Relaxed structures: LiMg6GaO8

In LiMg6GaO8, every Ga atom was replaced by Al, Fe or In. Each began in the structure of LiMg6GaO8, and the atoms and the lattice relaxed within its symmetry.

LiMg6FeO8 (P4/mmm), spin-polarized, relaxed in PBE (VASP):
{"group": "P4/mmm", "cell": {"a": 4.237, "c": 8.424}, "sites": [["Fe", "1b", 0, 0, 0.5], ["Li", "1a", 0, 0, 0], ["Mg", "1c", 0.5, 0.5, 0], ["Mg", "1d", 0.5, 0.5, 0.5], ["Mg", "4i", 0, 0.5, 0.2404], ["O", "2e", 0, 0.5, 0.5], ["O", "2f", 0, 0.5, 0], ["O", "2g", 0, 0, 0.2736], ["O", "2h", 0.5, 0.5, 0.253]]}
